Relaxed structures: Al7P6Sb

In Al7P6Sb, one P atom in 24 (site 2 of 2) was replaced by Si or Ge. All runs used one cell of 56 atoms, in which the atoms and the lattice relaxed.

Al7P6Sb (R3), relaxed in r2SCAN:
{"group": "R3", "cell": {"a": 10.422, "c": 9.653}, "sites": [["Al", "3a", 0, 0, 0.4494], ["Al", "9b", 0.0532, 0.257, 0.0858], ["Al", "9b", 0.1402, 0.7123, 0.4309], ["P", "9b", 0.0445, 0.2365, 0.8399], ["P", "9b", 0.1412, 0.7119, 0.1841], ["Sb", "3a", 0, 0, 0.1785]]}

Al7P6Sb (R3), relaxed in PBEsol:
{"group": "R3", "cell": {"a": 10.4, "c": 9.635}, "sites": [["Al", "3a", 0, 0, 0.4498], ["Al", "9b", 0.0535, 0.2575, 0.0855], ["Al", "9b", 0.1401, 0.7123, 0.4311], ["P", "9b", 0.0445, 0.2364, 0.8396], ["P", "9b", 0.1411, 0.7119, 0.1844], ["Sb", "3a", 0, 0, 0.1786]]}

Si substituting for P (site 2 of 2) in Al7P6Sb (R3), 1 in 24, relaxed in r2SCAN:
56
Lattice="-5.2263 -9.0713 -0.0057 5.1737 -9.0409 0.0122 -5.169 2.9989 12.903" pbc="T T T"
P -2.269 -12.496 1.422
P 0.729 -9.916 1.45
P 1.425 -13.801 1.45
P -2.995 -8.648 1.517
Sb -0.021 -6.041 1.508
P -0.793 -2.153 1.524
P 3.713 -7.307 1.553
Al -0.048 -12.059 2.098
Al -3.77 -10.798 2.24
Al 2.928 -9.462 2.281
Al -4.453 -6.898 2.259
Al -0.818 -8.365 2.403
Al 2.38 -5.539 2.4
Al -1.629 -4.189 2.398
Sb -0.065 -12.046 4.726
Si -3.689 -10.871 4.662
P -4.449 -6.877 4.651
P -2.204 -0.438 4.659
P -3.003 -14.731 4.774
P -0.751 -8.16 4.784
P -1.504 -4.316 4.778
Al -5.188 -9.015 5.309
Al 1.497 -7.789 5.521
Al -2.259 -6.452 5.514
Al 0.755 -3.911 5.538
Al -6.005 -5.335 5.62
Al -2.803 -2.534 5.63
Al -1.63 -10.138 5.713
P -4.463 -13.004 7.922
Sb -5.206 -9.098 7.932
P 1.474 -7.794 7.91
P -2.238 -6.47 7.902
P -5.963 -5.189 7.998
P -2.968 -2.637 8.003
P -1.451 -10.346 8.058
Al -0.003 -6.064 8.586
Al -2.272 -12.502 8.742
Al -3.716 -4.787 8.74
Al -5.995 -11.423 8.837
Al -6.813 -7.234 8.843
Al -4.4 -0.874 8.764
Al -2.82 -8.586 8.861
P -3.726 -4.777 11.126
P -7.422 -3.45 11.113
P -4.413 -0.893 11.139
P -5.978 -11.233 11.214
P -2.992 -8.669 11.23
P -6.661 -7.347 11.218
Sb -0.001 -6.062 11.198
Al -5.189 -3.037 11.791
Al -3.739 -10.818 11.964
Al -7.444 -9.502 11.952
Al -4.437 -6.906 11.966
Al -7.997 -5.571 12.054
Al -1.605 -4.202 12.078
Al -5.976 0.659 12.067

Si substituting for P (site 2 of 2) in Al7P6Sb (R3), 1 in 24, relaxed in PBEsol:
56
Lattice="-5.2173 -9.055 -0.0053 5.1578 -9.0207 0.0144 -5.1533 2.989 12.8766" pbc="T T T"
P 1.416 -13.772 1.448
P -2.271 -12.469 1.419
P 0.724 -9.893 1.446
P -2.993 -8.631 1.515
Sb -0.025 -6.029 1.506
P -0.792 -2.149 1.524
P 3.701 -7.289 1.555
Al -0.053 -12.032 2.094
Al -3.766 -10.775 2.234
Al 2.916 -9.439 2.276
Al -4.444 -6.882 2.252
Al -0.821 -8.352 2.405
Al 2.374 -5.521 2.401
Al -1.631 -4.179 2.399
P -4.44 -6.862 4.637
P -2.195 -0.442 4.646
Sb -0.075 -12.015 4.72
Si -3.675 -10.857 4.651
P -3.001 -14.702 4.768
P -0.746 -8.142 4.779
P -1.503 -4.31 4.772
Al -5.172 -9.004 5.286
Al 1.497 -7.776 5.509
Al -2.257 -6.442 5.502
Al 0.749 -3.904 5.527
Al -5.991 -5.325 5.612
Al -2.797 -2.528 5.622
Al -1.635 -10.108 5.712
P -4.456 -12.985 7.905
Sb -5.196 -9.086 7.909
P 1.472 -7.783 7.893
P -2.235 -6.462 7.884
P -5.948 -5.183 7.985
P -2.962 -2.637 7.99
P -1.448 -10.329 8.051
Al -0.005 -6.057 8.568
Al -2.271 -12.48 8.723
Al -3.707 -4.782 8.722
Al -4.385 -0.874 8.748
Al -5.983 -11.409 8.822
Al -2.815 -8.57 8.848
Al -6.8 -7.224 8.828
P -3.716 -4.772 11.102
P -7.405 -3.446 11.086
P -4.398 -0.895 11.117
P -5.966 -11.215 11.194
P -2.989 -8.655 11.212
P -6.645 -7.339 11.198
Sb -0.001 -6.054 11.179
Al -5.176 -3.035 11.764
Al -3.733 -10.8 11.941
Al -7.427 -9.487 11.928
Al -4.427 -6.894 11.942
Al -7.974 -5.561 12.031
Al -5.961 0.647 12.046
Al -1.605 -4.194 12.059

Ge substituting for P (site 2 of 2) in Al7P6Sb (R3), 1 in 24, relaxed in r2SCAN:
56
Lattice="-5.2274 -9.0738 -0.0059 5.1756 -9.044 0.0136 -5.1689 2.9992 12.9055" pbc="T T T"
P -2.269 -12.5 1.422
P 1.424 -13.804 1.452
P 0.729 -9.918 1.451
P -2.996 -8.648 1.515
Sb -0.022 -6.043 1.509
P -0.798 -2.155 1.52
P 3.714 -7.308 1.554
Al -0.049 -12.062 2.1
Al -3.775 -10.8 2.225
Al 2.929 -9.463 2.281
Al -4.455 -6.898 2.258
Al -0.819 -8.368 2.405
Al 2.379 -5.541 2.401
Al -1.63 -4.192 2.398
Sb -0.063 -12.048 4.729
Ge -3.684 -10.883 4.662
P -4.449 -6.875 4.651
P -2.203 -0.439 4.659
P -2.999 -14.74 4.775
P -0.748 -8.16 4.787
P -1.504 -4.319 4.779
Al -5.196 -9.005 5.313
Al 1.5 -7.793 5.523
Al -2.259 -6.455 5.517
Al 0.753 -3.93 5.546
Al -6.005 -5.333 5.622
Al -2.802 -2.537 5.63
Al -1.616 -10.138 5.723
P -4.462 -13.012 7.928
Sb -5.206 -9.101 7.934
P 1.477 -7.797 7.914
P -2.237 -6.472 7.905
P -5.963 -5.19 8
P -2.966 -2.639 8.005
P -1.447 -10.348 8.067
Al -0.002 -6.069 8.591
Al -2.27 -12.507 8.746
Al -3.715 -4.788 8.743
Al -5.995 -11.428 8.838
Al -6.813 -7.237 8.845
Al -4.397 -0.874 8.768
Al -2.819 -8.588 8.863
P -3.725 -4.778 11.129
P -7.422 -3.45 11.115
P -4.411 -0.894 11.143
P -5.977 -11.237 11.216
P -2.993 -8.672 11.232
P -6.661 -7.35 11.22
Sb 0.001 -6.065 11.203
Al -5.188 -3.038 11.794
Al -3.738 -10.821 11.968
Al -7.443 -9.506 11.954
Al -4.437 -6.908 11.969
Al -7.997 -5.572 12.054
Al -1.604 -4.204 12.08
Al -5.979 0.658 12.066

Ge substituting for P (site 2 of 2) in Al7P6Sb (R3), 1 in 24, relaxed in PBEsol:
56
Lattice="-5.2185 -9.0578 -0.0054 5.1605 -9.0243 0.0177 -5.1513 2.9882 12.8762" pbc="T T T"
P -2.272 -12.471 1.422
P 0.723 -9.896 1.447
P 1.416 -13.775 1.45
P -2.994 -8.632 1.514
Sb -0.026 -6.033 1.509
P -0.799 -2.151 1.52
P 3.702 -7.291 1.556
Al -0.053 -12.035 2.098
Al -3.775 -10.775 2.22
Al -4.447 -6.883 2.249
Al 2.916 -9.441 2.277
Al -0.822 -8.356 2.408
Al 2.373 -5.523 2.402
Al -1.632 -4.182 2.399
P -4.439 -6.857 4.635
P -2.195 -0.443 4.643
Sb -0.068 -12.017 4.724
Ge -3.67 -10.869 4.656
P -2.995 -14.713 4.77
P -0.743 -8.142 4.782
P -1.501 -4.314 4.774
Al -5.181 -8.99 5.286
Al 1.502 -7.782 5.512
Al -2.256 -6.445 5.504
Al 0.748 -3.928 5.536
Al -5.989 -5.323 5.612
Al -2.794 -2.531 5.621
Al -1.617 -10.11 5.725
P -4.452 -12.994 7.913
Sb -5.193 -9.092 7.907
P 1.477 -7.789 7.896
P -2.232 -6.466 7.886
P -5.945 -5.187 7.985
P -2.958 -2.639 7.99
P -1.44 -10.334 8.062
Al -0.001 -6.064 8.574
Al -2.266 -12.487 8.727
Al -3.704 -4.785 8.723
Al -5.981 -11.415 8.822
Al -2.813 -8.575 8.848
Al -6.797 -7.229 8.828
Al -4.379 -0.876 8.752
P -3.713 -4.775 11.103
P -7.403 -3.448 11.086
P -4.395 -0.897 11.121
P -5.963 -11.22 11.195
P -2.989 -8.66 11.211
P -6.644 -7.343 11.198
Sb 0.002 -6.059 11.184
Al -5.174 -3.038 11.766
Al -3.73 -10.805 11.943
Al -7.424 -9.492 11.93
Al -4.425 -6.897 11.943
Al -7.972 -5.563 12.029
Al -5.963 0.645 12.042
Al -1.601 -4.197 12.059
